Relaxed structures: KTaO3

One point defect at a time was put into strained KTaO3: O vacancy (site 1 of 2); K vacancy; Ta vacancy. The perfect cell has 30 atoms. Its lattice was held, and the atoms relaxed.

KTaO3 (P4/mmm), under -1% of biaxial strain in the (001) plane, relaxed in PBE (Quantum ESPRESSO):
{"group": "P4/mmm", "cell": {"a": 3.988, "c": 4.04}, "sites": [["K", "1d", 0.5, 0.5, 0.5], ["O", "1b", 0, 0, 0.5], ["O", "2f", 0, 0.5, 0], ["Ta", "1a", 0, 0, 0]]}

A neutral O vacancy (site 1 of 2) in KTaO3 (P4/mmm), under -1% of biaxial strain in the (001) plane, 30-atom cell, spin-polarized, relaxed in PBE (Quantum ESPRESSO):
{"group": "C2/m", "cell": {"a": 11.354, "b": 7.976, "c": 9.01, "beta": 109.1}, "sites": [["K", "4i", 0.0839, 0, 0.3367], ["K", "4i", 0.0844, 0.5, 0.337], ["K", "4i", 0.2489, 0, 0.9997], ["O", "2a", 0, 0, 0], ["O", "4f", 0.25, 0.25, 0.5], ["O", "4h", 0, 0.2548, 0.5], ["O", "4i", 0.1621, 0, 0.6677], ["O", "4i", 0.1731, 0.5, 0.6721], ["O", "8j", 0.0821, 0.2583, 0.8361], ["O", "8j", 0.1644, 0.2611, 0.1641], ["Ta", "4g", 0, 0.244, 0], ["Ta", "8j", 0.1667, 0.2502, 0.6661]]}

A neutral K vacancy in KTaO3 (P4/mmm), under -1% of biaxial strain in the (001) plane, 30-atom cell, spin-polarized, relaxed in PBE (Quantum ESPRESSO):
{"group": "C2/m", "cell": {"a": 11.354, "b": 7.976, "c": 9.01, "beta": 109.1}, "sites": [["K", "2c", 0, 0, 0.5], ["K", "4i", 0.1658, 0.5, 0.1672], ["K", "4i", 0.1671, 0, 0.1661], ["O", "4e", 0.25, 0.25, 0], ["O", "4g", 0, 0.2498, 0], ["O", "4i", 0.0837, 0, 0.8335], ["O", "4i", 0.0841, 0.5, 0.8365], ["O", "4i", 0.248, 0, 0.5003], ["O", "8j", 0.0842, 0.2476, 0.3319], ["O", "8j", 0.1679, 0.2481, 0.6679], ["Ta", "4f", 0.25, 0.25, 0.5], ["Ta", "8j", 0.0828, 0.2517, 0.8299]]}

A neutral Ta vacancy in KTaO3 (P4/mmm), under -1% of biaxial strain in the (001) plane, 30-atom cell, spin-polarized, relaxed in PBE (Quantum ESPRESSO):
{"group": "C2/m", "cell": {"a": 11.354, "b": 7.976, "c": 9.01, "beta": 109.1}, "sites": [["K", "4e", 0.25, 0.25, 0], ["K", "8j", 0.0781, 0.2382, 0.3173], ["O", "2c", 0, 0, 0.5], ["O", "2d", 0, 0.5, 0.5], ["O", "4g", 0, 0.2615, 0], ["O", "4i", 0.0892, 0.5, 0.8374], ["O", "4i", 0.094, 0, 0.8272], ["O", "4i", 0.1619, 0.5, 0.176], ["O", "4i", 0.1737, 0, 0.1674], ["O", "4i", 0.2455, 0, 0.4882], ["O", "8j", 0.1666, 0.2499, 0.6619], ["Ta", "2b", 0, 0.5, 0], ["Ta", "4i", 0.1649, 0, 0.6694], ["Ta", "4i", 0.1655, 0.5, 0.6628]]}
